Relaxed structures: V

Films of V with (110) faces were cut to different thicknesses. Each has the bulk's composition, and bare surfaces. The in-plane lattice was held at the bulk's, and all atoms relaxed.

The (110) surface of V (Im-3m), 6.3 Å film, relaxed in PBEsol:
3
Lattice="2.5618 0 0 -0.8539 2.4153 0 0 0 17.1834" pbc="T T F"
V 0.854 1.208 6.581
V 0 0 8.592
V 0.854 1.208 10.602

The (110) surface of V (Im-3m), 6.3 Å film, relaxed in r2SCAN:
3
Lattice="2.5823 0 0 -0.8608 2.4346 0 0 0 17.1834" pbc="T T F"
V 0.861 1.217 6.576
V 0 0 8.592
V 0.861 1.217 10.607

The (110) surface of V (Im-3m), 8.4 Å film, relaxed in r2SCAN:
4
Lattice="2.5823 0 0 -0.8608 2.4346 0 0 0 19.2751" pbc="T T F"
V 0.861 1.217 6.615
V 0 0 8.58
V 0.861 1.217 10.696
V 0 0 12.66

The (110) surface of V (Im-3m), 10.5 Å film, relaxed in PBEsol:
5
Lattice="2.5618 0 0 -0.8539 2.4153 0 0 0 21.3668" pbc="T T F"
V 0.854 1.208 6.628
V 0 0 8.602
V 0.854 1.208 10.683
V 0 0 12.765
V 0.854 1.208 14.739

The (110) surface of V (Im-3m), 10.5 Å film, relaxed in r2SCAN:
5
Lattice="2.5823 0 0 -0.8608 2.4346 0 0 0 21.3668" pbc="T T F"
V 0.861 1.217 6.608
V 0 0 8.585
V 0.861 1.217 10.683
V 0 0 12.782
V 0.861 1.217 14.759

The (110) surface of V (Im-3m), 12.6 Å film, relaxed in r2SCAN:
6
Lattice="2.5823 0 0 -0.8608 2.4346 0 0 0 23.4585" pbc="T T F"
V 0.861 1.217 6.593
V 0 0 8.57
V 0.861 1.217 10.683
V 0 0 12.775
V 0.861 1.217 14.889
V 0 0 16.865
